Relaxed structures: Pt3Si

Films of Pt3Si with (100) faces were cut to different thicknesses. Each has the bulk's composition, and bare surfaces. The in-plane lattice was held at the bulk's, and all atoms relaxed.

The (100) surface of Pt3Si (Pnma), 5.5 Å film, relaxed in r2SCAN:
16
Lattice="7.5717 0 0 0 5.5497 0 0 0 17.7855" pbc="T T F"
Pt 4.08 1.045 6.68
Pt 7.278 1.045 6.68
Si 1.893 0.218 7.168
Pt 5.679 3.01 7.413
Pt 1.893 2.535 7.635
Si 5.679 5.266 7.699
Pt 0.311 4.54 8.439
Pt 3.475 4.54 8.439
Pt 4.097 1.765 9.346
Pt 7.261 1.765 9.346
Si 1.893 2.491 10.087
Pt 5.679 5.31 10.151
Pt 1.893 0.235 10.372
Si 5.679 2.993 10.618
Pt 0.294 3.82 11.106
Pt 3.492 3.82 11.106

The (100) surface of Pt3Si (Pnma), 5.5 Å film, relaxed in PBEsol:
16
Lattice="7.6819 0 0 0 5.5183 0 0 0 17.7855" pbc="T T F"
Pt 4.079 1.071 6.734
Pt 7.444 1.071 6.734
Si 1.92 0.221 7.325
Pt 5.761 2.949 7.515
Si 5.761 5.232 7.561
Pt 1.92 2.556 7.735
Pt 0.245 4.486 8.435
Pt 3.596 4.486 8.435
Pt 4.086 1.727 9.351
Pt 7.437 1.727 9.351
Pt 5.761 5.315 10.051
Si 1.92 2.473 10.225
Pt 1.92 0.19 10.27
Si 5.761 2.98 10.46
Pt 0.238 3.83 11.051
Pt 3.603 3.83 11.051

The (100) surface of Pt3Si (Pnma), 8.3 Å film, relaxed in r2SCAN:
24
Lattice="7.5717 0 0 0 5.5497 0 0 0 20.5412" pbc="T T F"
Pt 4.1 0.988 6.677
Pt 7.258 0.988 6.677
Si 1.893 0.177 7.093
Pt 1.893 2.515 7.322
Pt 5.679 2.989 7.443
Si 5.679 5.239 7.764
Pt 0.372 4.481 8.447
Pt 3.413 4.481 8.447
Pt 4.146 1.763 9.351
Pt 7.211 1.763 9.351
Si 1.893 2.709 9.685
Pt 5.679 5.164 10.154
Pt 1.893 0.386 10.387
Si 5.679 2.84 10.856
Pt 0.36 3.787 11.191
Pt 3.426 3.787 11.191
Pt 4.158 1.069 12.094
Pt 7.199 1.069 12.094
Si 1.893 0.311 12.777
Pt 1.893 2.561 13.099
Pt 5.679 3.035 13.219
Si 5.679 5.373 13.448
Pt 0.314 4.562 13.864
Pt 3.472 4.562 13.864

The (100) surface of Pt3Si (Pnma), 8.3 Å film, relaxed in PBEsol:
24
Lattice="7.6819 0 0 0 5.5183 0 0 0 20.5412" pbc="T T F"
Pt 4.114 1.004 6.726
Pt 7.409 1.004 6.726
Si 1.92 0.164 7.229
Pt 1.92 2.513 7.503
Pt 5.761 2.937 7.532
Si 5.761 5.205 7.693
Pt 0.321 4.455 8.499
Pt 3.52 4.455 8.499
Pt 4.113 1.728 9.338
Pt 7.41 1.728 9.338
Si 1.92 2.687 9.879
Pt 5.761 5.203 10.12
Pt 1.92 0.315 10.421
Si 5.761 2.831 10.662
Pt 0.272 3.79 11.204
Pt 3.569 3.79 11.204
Pt 4.162 1.063 12.042
Pt 7.361 1.063 12.042
Si 1.92 0.313 12.848
Pt 1.92 2.581 13.009
Pt 5.761 3.006 13.038
Si 5.761 5.355 13.312
Pt 0.273 4.515 13.815
Pt 3.568 4.515 13.815

The (100) surface of Pt3Si (Pnma), 11.0 Å film, relaxed in r2SCAN:
32
Lattice="7.5717 0 0 0 5.5497 0 0 0 23.297" pbc="T T F"
Pt 4.098 0.994 6.633
Pt 7.259 0.994 6.633
Si 1.893 0.177 7.072
Pt 1.893 2.512 7.305
Pt 5.679 3.003 7.394
Si 5.679 5.25 7.71
Pt 0.361 4.473 8.414
Pt 3.425 4.473 8.414
Pt 4.124 1.806 9.309
Pt 7.234 1.806 9.309
Si 1.893 2.773 9.692
Pt 5.679 5.193 10.098
Pt 1.893 0.419 10.248
Si 5.679 2.87 10.732
Pt 0.373 3.826 11.254
Pt 3.412 3.826 11.254
Pt 4.159 1.051 12.043
Pt 7.198 1.051 12.043
Si 1.893 0.095 12.565
Pt 5.679 3.194 13.049
Pt 1.893 2.418 13.199
Si 5.679 5.548 13.605
Pt 0.338 4.581 13.988
Pt 3.448 4.581 13.988
Pt 4.147 1.698 14.883
Pt 7.211 1.698 14.883
Si 1.893 2.475 15.587
Pt 1.893 0.228 15.903
Pt 5.679 5.287 15.992
Si 5.679 2.952 16.225
Pt 0.312 3.769 16.664
Pt 3.473 3.769 16.664

The (100) surface of Pt3Si (Pnma), 11.0 Å film, relaxed in PBEsol:
32
Lattice="7.6819 0 0 0 5.5183 0 0 0 23.297" pbc="T T F"
Pt 4.11 1.016 6.719
Pt 7.413 1.016 6.719
Si 1.92 0.175 7.245
Pt 1.92 2.53 7.489
Pt 5.761 2.957 7.531
Si 5.761 5.225 7.683
Pt 0.313 4.458 8.508
Pt 3.528 4.458 8.508
Pt 4.103 1.761 9.334
Pt 7.42 1.761 9.334
Si 1.92 2.73 9.873
Pt 5.761 5.231 10.106
Pt 1.92 0.332 10.34
Si 5.761 2.889 10.59
Pt 0.301 3.804 11.28
Pt 3.54 3.804 11.28
Pt 4.142 1.045 12.017
Pt 7.381 1.045 12.017
Si 1.92 0.13 12.707
Pt 5.761 3.091 12.957
Pt 1.92 2.472 13.191
Si 5.761 5.489 13.424
Pt 0.262 4.521 13.963
Pt 3.579 4.521 13.963
Pt 4.154 1.698 14.789
Pt 7.369 1.698 14.789
Si 1.92 2.466 15.614
Pt 1.92 0.198 15.766
Pt 5.761 5.29 15.808
Si 5.761 2.935 16.052
Pt 0.269 3.775 16.578
Pt 3.572 3.775 16.578

The (100) surface of Pt3Si (Pnma), 13.8 Å film, relaxed in r2SCAN:
40
Lattice="7.5717 0 0 0 5.5497 0 0 0 26.0528" pbc="T T F"
Pt 4.099 1.047 6.598
Pt 7.259 1.047 6.598
Si 1.893 0.225 7.024
Pt 1.893 2.56 7.248
Pt 5.679 3.049 7.384
Si 5.679 5.296 7.663
Pt 0.368 4.517 8.371
Pt 3.418 4.517 8.371
Pt 4.128 1.84 9.289
Pt 7.23 1.84 9.289
Si 1.893 2.819 9.633
Pt 5.679 5.219 10.05
Pt 1.893 0.468 10.211
Si 5.679 2.901 10.711
Pt 0.369 3.864 11.22
Pt 3.417 3.864 11.22
Pt 4.151 1.026 12.015
Pt 7.207 1.026 12.015
Si 1.893 0.008 12.534
Pt 1.893 2.361 13.029
Pt 5.679 3.189 13.023
Si 5.679 5.541 13.518
Pt 0.365 4.524 14.038
Pt 3.421 4.524 14.038
Pt 4.155 1.685 14.833
Pt 7.203 1.685 14.833
Si 1.893 2.648 15.342
Pt 5.679 5.081 15.841
Pt 1.893 0.33 16.003
Si 5.679 2.731 16.419
Pt 0.342 3.709 16.763
Pt 3.444 3.709 16.763
Pt 4.153 1.033 17.681
Pt 7.204 1.033 17.681
Si 1.893 0.253 18.39
Pt 1.893 2.501 18.668
Pt 5.679 2.99 18.805
Si 5.679 5.324 19.028
Pt 0.313 4.502 19.455
Pt 3.473 4.502 19.455

The (100) surface of Pt3Si (Pnma), 13.8 Å film, relaxed in PBEsol:
40
Lattice="7.6819 0 0 0 5.5183 0 0 0 26.0528" pbc="T T F"
Pt 4.104 1.04 6.72
Pt 7.418 1.04 6.72
Si 1.92 0.198 7.258
Pt 1.92 2.557 7.485
Pt 5.761 2.975 7.533
Si 5.761 5.246 7.672
Pt 0.301 4.474 8.502
Pt 3.54 4.474 8.502
Pt 4.103 1.786 9.337
Pt 7.419 1.786 9.337
Si 1.92 2.753 9.867
Pt 5.761 5.255 10.103
Pt 1.92 0.348 10.315
Si 5.761 2.916 10.583
Pt 0.301 3.826 11.292
Pt 3.54 3.826 11.292
Pt 4.127 1.024 12.015
Pt 7.396 1.024 12.015
Si 1.92 0.066 12.69
Pt 5.761 3.076 12.945
Pt 1.92 2.442 13.108
Si 5.761 5.453 13.363
Pt 0.286 4.494 14.037
Pt 3.555 4.494 14.037
Pt 4.142 1.692 14.761
Pt 7.381 1.692 14.761
Si 1.92 2.602 15.47
Pt 5.761 5.17 15.737
Pt 1.92 0.264 15.95
Si 5.761 2.766 16.186
Pt 0.262 3.733 16.715
Pt 3.578 3.733 16.715
Pt 4.142 1.044 17.55
Pt 7.38 1.044 17.55
Si 1.92 0.272 18.381
Pt 1.92 2.543 18.52
Pt 5.761 2.961 18.568
Si 5.761 5.321 18.795
Pt 0.263 4.478 19.333
Pt 3.577 4.478 19.333
